Relaxed structures: BiPd

A uniaxial stress strained BiPd along [100]. Positive strain is tensile. The atoms and the rest of the lattice relaxed, so that the only stress is the imposed one.

BiPd (Cmc21), relaxed in PBE (VASP):
{"group": "Cmc2_1", "cell": {"a": 8.923, "b": 7.321, "c": 10.767}, "sites": [["Bi", "4a", 0, 0.1213, 0.993], ["Bi", "4a", 0, 0.3671, 0.4999], ["Bi", "8b", 0.2286, 0.3783, 0.7785], ["Pd", "4a", 0, 0.0873, 0.7211], ["Pd", "4a", 0, 0.3269, 0.2278], ["Pd", "8b", 0.2461, 0.3761, 0.0566]]}

BiPd (Cmc21), +0.5% uniaxial strain along [100], relaxed in PBE (VASP):
{"group": "Cmc2_1", "cell": {"a": 8.968, "b": 7.304, "c": 10.746}, "sites": [["Bi", "4a", 0, 0.1214, 0.9929], ["Bi", "4a", 0, 0.3677, 0.5005], ["Bi", "8b", 0.2293, 0.3784, 0.7784], ["Pd", "4a", 0, 0.0879, 0.7208], ["Pd", "4a", 0, 0.3275, 0.2277], ["Pd", "8b", 0.2462, 0.3756, 0.0566]]}

BiPd (Cmc21), +1% uniaxial strain along [100], relaxed in PBE (VASP):
{"group": "Cmc2_1", "cell": {"a": 9.012, "b": 7.286, "c": 10.725}, "sites": [["Bi", "4a", 0, 0.1215, 0.9927], ["Bi", "4a", 0, 0.3682, 0.5012], ["Bi", "8b", 0.2301, 0.3784, 0.7784], ["Pd", "4a", 0, 0.0886, 0.7204], ["Pd", "4a", 0, 0.3283, 0.2276], ["Pd", "8b", 0.2464, 0.3753, 0.0566]]}

BiPd (Cmc21), +1.5% uniaxial strain along [100], relaxed in PBE (VASP):
{"group": "Cmc2_1", "cell": {"a": 9.057, "b": 7.268, "c": 10.708}, "sites": [["Bi", "4a", 0, 0.1216, 0.9927], ["Bi", "4a", 0, 0.3692, 0.5017], ["Bi", "8b", 0.2311, 0.3783, 0.7783], ["Pd", "4a", 0, 0.0891, 0.7203], ["Pd", "4a", 0, 0.3296, 0.2274], ["Pd", "8b", 0.2467, 0.3747, 0.0567]]}

BiPd (Cmc21), +1.5% uniaxial strain along [100], other dimensions held, relaxed in PBE (VASP):
{"group": "Cmc2_1", "cell": {"a": 9.057, "b": 7.321, "c": 10.767}, "sites": [["Bi", "4a", 0, 0.1217, 0.9932], ["Bi", "4a", 0, 0.3683, 0.5016], ["Bi", "8b", 0.2309, 0.3784, 0.7779], ["Pd", "4a", 0, 0.0888, 0.7201], ["Pd", "4a", 0, 0.3282, 0.2274], ["Pd", "8b", 0.2464, 0.3753, 0.057]]}
